Relaxed structures: Au3Ag2Bi3

In Au3Ag2Bi3, one Ag atom in 8 was replaced by Zn, Cd or In. All runs used one cell of 32 atoms, in which the atoms and the lattice relaxed.

Au3Ag2Bi3 (P63/mcm), relaxed in r2SCAN:
{"group": "P6_3/mcm", "cell": {"a": 8.541, "c": 5.753}, "sites": [["Ag", "4d", "1/3", "2/3", 0], ["Au", "6g", 0, 0.4057, 0.25], ["Bi", "6g", 0, 0.261, 0.75]]}

Au3Ag2Bi3 (P63/mcm), relaxed in PBEsol:
{"group": "P6_3/mcm", "cell": {"a": 8.456, "c": 5.633}, "sites": [["Ag", "4d", "1/3", "2/3", 0], ["Au", "6g", 0, 0.4093, 0.25], ["Bi", "6g", 0, 0.2554, 0.75]]}

Au3Ag2Bi3 (P63/mcm), relaxed in HSE06:
{"group": "P6_3/mcm", "cell": {"a": 8.534, "c": 5.742}, "sites": [["Ag", "4d", "1/3", "2/3", 0], ["Au", "6g", 0, 0.4085, 0.75], ["Bi", "6g", 0, 0.2573, 0.25]]}

Au3Ag2Bi3 (P63/mcm), relaxed in HSEsol:
{"group": "P6_3/mcm", "cell": {"a": 8.441, "c": 5.651}, "sites": [["Ag", "4d", "1/3", "2/3", 0], ["Au", "6g", 0, 0.4097, 0.75], ["Bi", "6g", 0, 0.2562, 0.25]]}

Zn substituting for Ag in Au3Ag2Bi3 (P63/mcm), 1 in 8, relaxed in r2SCAN:
{"group": "P312", "cell": {"a": 8.544, "c": 11.447}, "sites": [["Ag", "1d", "1/3", "2/3", 0.5], ["Ag", "1e", "2/3", "1/3", 0], ["Ag", "1f", "2/3", "1/3", 0.5], ["Ag", "2h", "1/3", "2/3", 0.245], ["Ag", "2i", "2/3", "1/3", 0.2479], ["Au", "6l", 0.0009, 0.4054, 0.6261], ["Au", "6l", 0.0132, 0.4142, 0.1173], ["Bi", "6l", 0.2621, 0.0089, 0.8714], ["Bi", "6l", 0.2638, 0.0005, 0.3754], ["Zn", "1c", "1/3", "2/3", 0]]}

Zn substituting for Ag in Au3Ag2Bi3 (P63/mcm), 1 in 8, relaxed in PBEsol:
{"group": "P312", "cell": {"a": 8.465, "c": 11.195}, "sites": [["Ag", "1d", "1/3", "2/3", 0.5], ["Ag", "1e", "2/3", "1/3", 0], ["Ag", "1f", "2/3", "1/3", 0.5], ["Ag", "2h", "1/3", "2/3", 0.2449], ["Ag", "2i", "2/3", "1/3", 0.2487], ["Au", "6l", 0.0012, 0.4098, 0.626], ["Au", "6l", 0.0088, 0.4155, 0.1196], ["Bi", "6l", 0.2556, 0.0061, 0.8729], ["Bi", "6l", 0.2575, 0.0007, 0.3752], ["Zn", "1c", "1/3", "2/3", 0]]}

Zn substituting for Ag in Au3Ag2Bi3 (P63/mcm), 1 in 8, relaxed in HSE06:
{"group": "P312", "cell": {"a": 8.549, "c": 11.397}, "sites": [["Ag", "1d", "1/3", "2/3", 0.5], ["Ag", "1e", "2/3", "1/3", 0], ["Ag", "1f", "2/3", "1/3", 0.5], ["Ag", "2h", "1/3", "2/3", 0.2453], ["Ag", "2i", "2/3", "1/3", 0.2483], ["Au", "6l", 0.001, 0.4092, 0.6259], ["Au", "6l", 0.0101, 0.4159, 0.1187], ["Bi", "6l", 0.2572, 0.0061, 0.8726], ["Bi", "6l", 0.2591, 0.0006, 0.3749], ["Zn", "1c", "1/3", "2/3", 0]]}

Zn substituting for Ag in Au3Ag2Bi3 (P63/mcm), 1 in 8, relaxed in HSEsol:
{"group": "P312", "cell": {"a": 8.463, "c": 11.203}, "sites": [["Ag", "1d", "1/3", "2/3", 0.5], ["Ag", "1e", "2/3", "1/3", 0], ["Ag", "1f", "2/3", "1/3", 0.5], ["Ag", "2h", "1/3", "2/3", 0.2451], ["Ag", "2i", "2/3", "1/3", 0.2485], ["Au", "6l", 0.0009, 0.4108, 0.6258], ["Au", "6l", 0.009, 0.4165, 0.1194], ["Bi", "6l", 0.2562, 0.006, 0.8729], ["Bi", "6l", 0.2576, 0.0003, 0.3748], ["Zn", "1c", "1/3", "2/3", 0]]}

Cd substituting for Ag in Au3Ag2Bi3 (P63/mcm), 1 in 8, relaxed in r2SCAN:
{"group": "P312", "cell": {"a": 8.567, "c": 11.501}, "sites": [["Ag", "1d", "1/3", "2/3", 0.5], ["Ag", "1e", "2/3", "1/3", 0], ["Ag", "1f", "2/3", "1/3", 0.5], ["Ag", "2h", "1/3", "2/3", 0.2502], ["Ag", "2i", "2/3", "1/3", 0.2502], ["Au", "6l", 0.0002, 0.4041, 0.6251], ["Au", "6l", 0.0007, 0.4062, 0.1251], ["Bi", "6l", 0.2629, 0.0061, 0.8736], ["Bi", "6l", 0.2638, 0.0002, 0.3753], ["Cd", "1c", "1/3", "2/3", 0]]}

Cd substituting for Ag in Au3Ag2Bi3 (P63/mcm), 1 in 8, relaxed in PBEsol:
{"group": "P312", "cell": {"a": 8.48, "c": 11.265}, "sites": [["Ag", "1d", "1/3", "2/3", 0.5], ["Ag", "1e", "2/3", "1/3", 0], ["Ag", "1f", "2/3", "1/3", 0.5], ["Ag", "2h", "1/3", "2/3", 0.2502], ["Ag", "2i", "2/3", "1/3", 0.2504], ["Au", "6l", 0.0002, 0.4085, 0.625], ["Au", "6l", 0.4096, 0.0007, 0.1257], ["Bi", "6l", 0.2566, 0.0041, 0.874], ["Bi", "6l", 0.2572, 0.0002, 0.3755], ["Cd", "1c", "1/3", "2/3", 0]]}

Cd substituting for Ag in Au3Ag2Bi3 (P63/mcm), 1 in 8, relaxed in HSE06:
{"group": "P312", "cell": {"a": 8.566, "c": 11.455}, "sites": [["Ag", "1d", "1/3", "2/3", 0.5], ["Ag", "1e", "2/3", "1/3", 0], ["Ag", "1f", "2/3", "1/3", 0.5], ["Ag", "2h", "1/3", "2/3", 0.2502], ["Ag", "2i", "2/3", "1/3", 0.2502], ["Au", "6l", 0.0002, 0.4081, 0.6249], ["Au", "6l", 0.0005, 0.4095, 0.1256], ["Bi", "6l", 0.2583, 0.0049, 0.8742], ["Bi", "6l", 0.2588, 0.0002, 0.375], ["Cd", "1c", "1/3", "2/3", 0]]}

Cd substituting for Ag in Au3Ag2Bi3 (P63/mcm), 1 in 8, relaxed in HSEsol:
{"group": "P312", "cell": {"a": 8.476, "c": 11.26}, "sites": [["Ag", "1d", "1/3", "2/3", 0.5], ["Ag", "1e", "2/3", "1/3", 0], ["Ag", "1f", "2/3", "1/3", 0.5], ["Ag", "2h", "1/3", "2/3", 0.2501], ["Ag", "2i", "2/3", "1/3", 0.2501], ["Au", "6l", 0.0001, 0.4099, 0.625], ["Au", "6l", 0.4108, 0, 0.1256], ["Bi", "6l", 0.2569, 0.0048, 0.8741], ["Bi", "6l", 0.2572, 0, 0.3752], ["Cd", "1c", "1/3", "2/3", 0]]}

In substituting for Ag in Au3Ag2Bi3 (P63/mcm), 1 in 8, relaxed in r2SCAN:
{"group": "P312", "cell": {"a": 8.592, "c": 11.475}, "sites": [["Ag", "1d", "1/3", "2/3", 0.5], ["Ag", "1e", "2/3", "1/3", 0], ["Ag", "1f", "2/3", "1/3", 0.5], ["Ag", "2h", "1/3", "2/3", 0.2503], ["Ag", "2i", "2/3", "1/3", 0.2505], ["Au", "6l", 0.0001, 0.4075, 0.1247], ["Au", "6l", 0.0006, 0.4033, 0.6255], ["Bi", "6l", 0.0004, 0.266, 0.3752], ["Bi", "6l", 0.2648, 0.0143, 0.8729], ["In", "1c", "1/3", "2/3", 0]]}

In substituting for Ag in Au3Ag2Bi3 (P63/mcm), 1 in 8, relaxed in PBEsol:
{"group": "P312", "cell": {"a": 8.502, "c": 11.248}, "sites": [["Ag", "1d", "1/3", "2/3", 0.5], ["Ag", "1e", "2/3", "1/3", 0], ["Ag", "1f", "2/3", "1/3", 0.5], ["Ag", "2h", "1/3", "2/3", 0.2503], ["Ag", "2i", "2/3", "1/3", 0.2506], ["Au", "6l", 0.0004, 0.4088, 0.6251], ["Au", "6l", 0.4105, 0.0016, 0.1258], ["Bi", "6l", 0.2576, 0.0002, 0.3756], ["Bi", "6l", 0.2577, 0.0086, 0.8733], ["In", "1c", "1/3", "2/3", 0]]}

In substituting for Ag in Au3Ag2Bi3 (P63/mcm), 1 in 8, relaxed in HSE06:
{"group": "P312", "cell": {"a": 8.59, "c": 11.433}, "sites": [["Ag", "1d", "1/3", "2/3", 0.5], ["Ag", "1e", "2/3", "1/3", 0], ["Ag", "1f", "2/3", "1/3", 0.5], ["Ag", "2h", "1/3", "2/3", 0.2497], ["Ag", "2i", "2/3", "1/3", 0.2502], ["Au", "6l", 0.0004, 0.4076, 0.6253], ["Au", "6l", 0.4102, 0.0002, 0.1253], ["Bi", "6l", 0.0002, 0.2604, 0.3748], ["Bi", "6l", 0.2604, 0.0123, 0.8738], ["In", "1c", "1/3", "2/3", 0]]}

In substituting for Ag in Au3Ag2Bi3 (P63/mcm), 1 in 8, relaxed in HSEsol:
{"group": "P312", "cell": {"a": 8.5, "c": 11.239}, "sites": [["Ag", "1d", "1/3", "2/3", 0.5], ["Ag", "1e", "2/3", "1/3", 0], ["Ag", "1f", "2/3", "1/3", 0.5], ["Ag", "2h", "1/3", "2/3", 0.2498], ["Ag", "2i", "2/3", "1/3", 0.2502], ["Au", "6l", 0.0003, 0.4097, 0.6251], ["Au", "6l", 0.4118, 0.0008, 0.1254], ["Bi", "6l", 0.0005, 0.2586, 0.3751], ["Bi", "6l", 0.2589, 0.0112, 0.8736], ["In", "1c", "1/3", "2/3", 0]]}
